Orthorhombic Pt10PbGe from first principles

Pt10PbGe was built from Pt5Sn (Cmmm) by making a 1 + 1 superlattice of Sn and Pb (010) planes, then replacing Sn by Ge.

Method
r2SCAN: meta-GGA DFT, gave the structure
HSE06: hybrid DFT, relaxed for itself
PBEsol: plane-wave DFT, relaxed for itself

Computing times, on virtual CPUs of a shared Intel Xeon server
Method | k-points | One run
r2SCAN | 8×8×3 | 3.7 min on 1 CPU
PBEsol | 8×8×3 | 2.3 min on 1 CPU
r2SCAN+rVV10 | 8×8×3 | 2.6 min on 1 CPU
HSE06 | 8×8×3 | 4 min on 8 CPUs
HISS | 8×8×3 | 2.7 min on 8 CPUs
One run is the wall time to compute the 12-atom cell from scratch, at fixed geometry with those k-points, plus any analysis of its bands, orbitals and charges, which differs between methods.

HSE06 tends to make a metal's bands too wide and its moments too large, so a GGA is often nearer to measurement. The density of states is a broadened average over interpolated bands, and can be 20% or more from the value at the Fermi level itself.

Structure
Orthorhombic, Pmmm (No. 47), with a = 3.955 Å, b = 4.065 Å, c = 11.848 Å
Pb 1f (1/2, 1/2, 0)
Ge 1d (1/2, 0, 1/2)
Pt 1a (0, 0, 0), 1g (0, 1/2, 1/2), 2q (0, 0, 0.3432), 2r (0, 1/2, 0.1793), 2s (1/2, 0, 0.1741), 2t (1/2, 1/2, 0.3458)

Properties
Property | Method and value
Formation energy (eV/atom) | r2SCAN gives −0.073, HSE06 gives −0.177, PBEsol gives −0.072
Volume per atom (Å³) | r2SCAN gives 15.87, HSE06 gives 15.72, PBEsol gives 15.61
Bulk modulus (GPa) | r2SCAN gives 223, PBEsol gives 237
Density of states within 0.4 eV of E_F (states/eV per atom) | r2SCAN gives 0.77, HSE06 gives 0.57, PBEsol gives 0.82
Shear modulus (GPa) | r2SCAN gives 40, PBEsol gives 47
Debye temperature from elasticity (K) | r2SCAN gives 194, PBEsol gives 208

It has no band gap in r2SCAN, and the states at the Fermi level are mainly Pt d. It has none in HSE06 or HISS either.

Stability
At 0 K, PBEsol finds no imaginary vibration at the zone centre.